Relaxed structures: HfZr4Zn

In HfZr4Zn, every Zn atom was replaced by Ag, In or Hg. Each began in the structure of HfZr4Zn, and the atoms and the lattice relaxed within its symmetry.

HfZr4Zn (P4/mmm), relaxed in PBEsol (VASP):
{"group": "P4/mmm", "cell": {"a": 3.134, "c": 12.673}, "sites": [["Hf", "1a", 0, 0, 0], ["Zn", "1d", 0.5, 0.5, 0.5], ["Zr", "2g", 0, 0, 0.3531], ["Zr", "2h", 0.5, 0.5, 0.1734]]}

HfZr4Zn (P4/mmm), relaxed in LDA (GPAW):
{"group": "P4/mmm", "cell": {"a": 3.092, "c": 12.547}, "sites": [["Hf", "1a", 0, 0, 0], ["Zn", "1d", 0.5, 0.5, 0.5], ["Zr", "2g", 0, 0, 0.3537], ["Zr", "2h", 0.5, 0.5, 0.1733]]}

HfZr4Zn (P4/mmm), relaxed in rMS-RPBEl (VASP):
{"group": "P4/mmm", "cell": {"a": 3.207, "c": 12.583}, "sites": [["Hf", "1a", 0, 0, 0], ["Zn", "1d", 0.5, 0.5, 0.5], ["Zr", "2g", 0, 0, 0.3543], ["Zr", "2h", 0.5, 0.5, 0.175]]}

HfZr4Ag (P4/mmm), relaxed in PBEsol (VASP):
{"group": "P4/mmm", "cell": {"a": 3.137, "c": 12.889}, "sites": [["Ag", "1d", 0.5, 0.5, 0.5], ["Hf", "1a", 0, 0, 0], ["Zr", "2g", 0, 0, 0.3437], ["Zr", "2h", 0.5, 0.5, 0.1707]]}

HfZr4Ag (P4/mmm), relaxed in rMS-RPBEl (VASP):
{"group": "P4/mmm", "cell": {"a": 3.186, "c": 12.975}, "sites": [["Ag", "1d", 0.5, 0.5, 0.5], ["Hf", "1a", 0, 0, 0], ["Zr", "2g", 0, 0, 0.3441], ["Zr", "2h", 0.5, 0.5, 0.1714]]}

HfZr4Ag (P4/mmm), relaxed in LDA (SIESTA):
{"group": "P4/mmm", "cell": {"a": 3.103, "c": 12.759}, "sites": [["Ag", "1d", 0.5, 0.5, 0.5], ["Hf", "1a", 0, 0, 0], ["Zr", "2g", 0, 0, 0.344], ["Zr", "2h", 0.5, 0.5, 0.1705]]}

HfZr4In (P4/mmm), relaxed in r2SCAN (VASP):
{"group": "P4/mmm", "cell": {"a": 3.184, "c": 13.528}, "sites": [["Hf", "1a", 0, 0, 0], ["In", "1d", 0.5, 0.5, 0.5], ["Zr", "2g", 0, 0, 0.3351], ["Zr", "2h", 0.5, 0.5, 0.1636]]}

HfZr4In (P4/mmm), relaxed in rMS-RPBEl (VASP):
{"group": "P4/mmm", "cell": {"a": 3.184, "c": 13.473}, "sites": [["Hf", "1a", 0, 0, 0], ["In", "1d", 0.5, 0.5, 0.5], ["Zr", "2g", 0, 0, 0.3354], ["Zr", "2h", 0.5, 0.5, 0.1634]]}

HfZr4In (P4/mmm), relaxed in LDA (SIESTA):
{"group": "P4/mmm", "cell": {"a": 3.085, "c": 13.463}, "sites": [["Hf", "1a", 0, 0, 0], ["In", "1d", 0.5, 0.5, 0.5], ["Zr", "2g", 0, 0, 0.3325], ["Zr", "2h", 0.5, 0.5, 0.1622]]}

HfZr4Hg (P4/mmm), relaxed in LDA (GPAW):
{"group": "P4/mmm", "cell": {"a": 3.098, "c": 13.077}, "sites": [["Hf", "1a", 0, 0, 0], ["Hg", "1d", 0.5, 0.5, 0.5], ["Zr", "2g", 0, 0, 0.3374], ["Zr", "2h", 0.5, 0.5, 0.1653]]}

HfZr4Hg (P4/mmm), relaxed in r2SCAN (VASP):
{"group": "P4/mmm", "cell": {"a": 3.186, "c": 13.317}, "sites": [["Hf", "1a", 0, 0, 0], ["Hg", "1d", 0.5, 0.5, 0.5], ["Zr", "2g", 0, 0, 0.3385], ["Zr", "2h", 0.5, 0.5, 0.1663]]}

HfZr4Hg (P4/mmm), relaxed in rMS-RPBEl (VASP):
{"group": "P4/mmm", "cell": {"a": 3.182, "c": 13.285}, "sites": [["Hf", "1a", 0, 0, 0], ["Hg", "1d", 0.5, 0.5, 0.5], ["Zr", "2g", 0, 0, 0.339], ["Zr", "2h", 0.5, 0.5, 0.1659]]}

HfZr4Hg (P4/mmm), held on the lattice of HfZr4Zn, relaxed in PBEsol (VASP):
{"group": "P4/mmm", "cell": {"a": 3.134, "c": 12.673}, "sites": [["Hf", "1a", 0, 0, 0], ["Hg", "1d", 0.5, 0.5, 0.5], ["Zr", "2g", 0, 0, 0.3375], ["Zr", "2h", 0.5, 0.5, 0.1653]]}

HfZr4Hg (P4/mmm), held on the lattice of HfZr4Zn, relaxed in r2SCAN (VASP):
{"group": "P4/mmm", "cell": {"a": 3.22, "c": 12.507}, "sites": [["Hf", "1a", 0, 0, 0], ["Hg", "1d", 0.5, 0.5, 0.5], ["Zr", "2g", 0, 0, 0.3386], ["Zr", "2h", 0.5, 0.5, 0.1673]]}

HfZr4Hg (P4/mmm), held on the lattice of HfZr4Zn, relaxed in rMS-RPBEl (VASP):
{"group": "P4/mmm", "cell": {"a": 3.207, "c": 12.583}, "sites": [["Hf", "1a", 0, 0, 0], ["Hg", "1d", 0.5, 0.5, 0.5], ["Zr", "2g", 0, 0, 0.3389], ["Zr", "2h", 0.5, 0.5, 0.1665]]}

HfZr4Hg (P4/mmm), held on the lattice of HfZr4Zn, relaxed in LDA (SIESTA):
{"group": "P4/mmm", "cell": {"a": 3.087, "c": 12.595}, "sites": [["Hf", "1a", 0, 0, 0], ["Hg", "1d", 0.5, 0.5, 0.5], ["Zr", "2g", 0, 0, 0.3384], ["Zr", "2h", 0.5, 0.5, 0.1653]]}
